Relaxed structures: YAlO3

In YAlO3, every Al atom was replaced by B, Ti or Lu. Each began in the structure of YAlO3, and the atoms and the lattice relaxed within its symmetry.

YTiO3 (Pm-3m), held on the lattice of YAlO3, relaxed in PBEsol (VASP):
{"group": "Pm-3m", "cell": {"a": 3.677}, "sites": [["O", "3d", 0, 0, 0.5], ["Ti", "1a", 0, 0, 0], ["Y", "1b", 0.5, 0.5, 0.5]]}
